Relaxed structures: MgYGaS4

One point defect at a time was put into MgYGaS4: S vacancy (next to 1 Ga, 1 Mg and 2 Y); Mg-on-Ga antisite. The perfect cell has 28 atoms. Its lattice was held, and the atoms relaxed.

MgYGaS4 (Imma), relaxed in r2SCAN (VASP):
{"group": "Imma", "cell": {"a": 7.537, "b": 7.55, "c": 10.63}, "sites": [["Ga", "4e", 0, 0.25, 0.3701], ["Mg", "4d", 0.25, 0.25, 0.75], ["S", "8h", 0, 0.0089, 0.7457], ["S", "8i", 0.2444, 0.25, 0.5037], ["Y", "4a", 0, 0, 0]]}

MgYGaS4 (Imma), relaxed in PBEsol (VASP):
{"group": "Imma", "cell": {"a": 7.495, "b": 7.501, "c": 10.568}, "sites": [["Ga", "4e", 0, 0.25, 0.1197], ["Mg", "4b", 0, 0, 0.5], ["S", "8h", 0, 0.0049, 0.2533], ["S", "8i", 0.2401, 0.25, 0.4961], ["Y", "4d", 0.25, 0.25, 0.75]]}

A neutral S vacancy (next to 1 Ga, 1 Mg and 2 Y) in MgYGaS4 (Imma), 28-atom cell, relaxed in r2SCAN (VASP):
27
Lattice="0 7.5496 0 7.5371 0 0 0 0 -10.6302" pbc="T T T"
Y 7.467 3.8 -10.602
S 1.92 5.662 -10.587
S 5.605 5.662 -10.628
Y 7.467 7.525 -10.602
Ga 3.209 1.887 -9.413
S 3.811 3.869 -7.979
S 3.811 7.455 -7.979
S 0.054 3.849 -7.928
Mg 2.014 5.662 -7.932
Mg 5.628 5.662 -7.935
S 0.054 7.476 -7.928
Ga 7.518 1.887 -6.722
S 1.897 1.887 -5.386
Y 3.839 3.779 -5.348
S 1.899 5.662 -5.293
S 5.774 5.662 -5.276
Y 3.839 7.545 -5.348
S 5.759 1.887 -5.213
Ga 0.09 5.662 -3.896
Mg 1.812 1.887 -2.933
S 0.043 0.081 -2.655
S 0.043 3.693 -2.655
S 3.721 0.12 -2.571
Mg 5.663 1.887 -2.57
S 3.721 3.655 -2.571
Ga 3.71 5.662 -1.426
S 5.696 1.887 -0.042

A neutral S vacancy (next to 1 Ga, 1 Mg and 2 Y) in MgYGaS4 (Imma), 28-atom cell, relaxed in PBEsol (VASP):
27
Lattice="0 7.4954 0 7.5013 0 0 0 0 -10.5685" pbc="T T T"
Y 7.422 3.77 -10.537
S 1.895 5.622 -10.529
Y 7.422 7.473 -10.537
Ga 3.207 1.874 -9.386
S 0.06 3.827 -7.883
S 3.795 3.835 -7.942
Mg 2.003 5.622 -7.884
Mg 5.608 5.622 -7.888
S 0.06 7.416 -7.883
S 3.795 7.408 -7.942
Ga 7.487 1.874 -6.676
S 1.897 1.874 -5.353
Y 3.822 3.752 -5.327
S 1.899 5.622 -5.256
Y 3.822 7.492 -5.327
S 5.728 1.874 -5.178
S 5.744 5.622 -5.246
Ga 0.09 5.622 -3.865
Mg 1.816 1.874 -2.889
S 0.039 0.086 -2.629
S 3.706 0.123 -2.567
Mg 5.638 1.874 -2.555
S 3.706 3.624 -2.567
S 0.039 3.661 -2.629
Ga 3.684 5.622 -1.426
S 5.644 1.874 -0.022
S 5.577 5.622 -0.002

A neutral Mg-on-Ga antisite in MgYGaS4 (Imma), 28-atom cell, spin-polarized, relaxed in r2SCAN (VASP):
28
Lattice="0 7.5496 0 7.5371 0 0 0 0 -10.6302" pbc="T T T"
S 1.938 5.662 -10.58
S 5.599 5.662 -10.58
Mg 3.769 1.887 -9.26
S 0 3.841 -7.928
S 3.769 3.934 -7.95
Mg 1.912 5.662 -7.923
Mg 5.625 5.662 -7.923
S 3.769 7.391 -7.95
S 0 7.484 -7.928
Ga 0 1.887 -6.708
S 1.838 1.887 -5.278
S 5.699 1.887 -5.278
Y 3.769 3.784 -5.317
S 1.83 5.662 -5.322
S 5.707 5.662 -5.322
Y 3.769 7.541 -5.317
Ga 0 5.662 -3.928
S 0 0.049 -2.725
Mg 1.853 1.887 -2.666
Mg 5.685 1.887 -2.666
S 0 3.726 -2.725
S 3.769 0.062 -2.609
S 3.769 3.713 -2.609
Ga 3.769 5.662 -1.371
S 1.863 1.887 -0.148
S 5.674 1.887 -0.148
Y 0 0.014 -0.018
Y 0 3.761 -0.018

A neutral Mg-on-Ga antisite in MgYGaS4 (Imma), 28-atom cell, spin-polarized, relaxed in PBEsol (VASP):
28
Lattice="0 7.4954 0 7.5013 0 0 0 0 -10.5685" pbc="T T T"
S 1.923 5.622 -10.522
S 5.578 5.622 -10.522
Mg 3.751 1.874 -9.195
S 0 3.821 -7.886
S 3.751 3.915 -7.901
Mg 1.895 5.622 -7.873
Mg 5.606 5.622 -7.873
S 3.751 7.328 -7.901
S 0 7.423 -7.886
Ga 0 1.874 -6.673
S 1.834 1.874 -5.252
S 5.668 1.874 -5.252
Y 3.751 3.756 -5.289
S 1.827 5.622 -5.285
S 5.674 5.622 -5.285
Y 3.751 7.487 -5.289
Ga 0 5.622 -3.898
S 0 0.056 -2.702
Mg 1.844 1.874 -2.656
Mg 5.657 1.874 -2.656
S 0 3.691 -2.702
S 3.751 0.07 -2.599
S 3.751 3.678 -2.599
Ga 3.751 5.622 -1.368
S 1.85 1.874 -0.145
S 5.651 1.874 -0.145
Y 0 0.013 -0.017
Y 0 3.734 -0.017
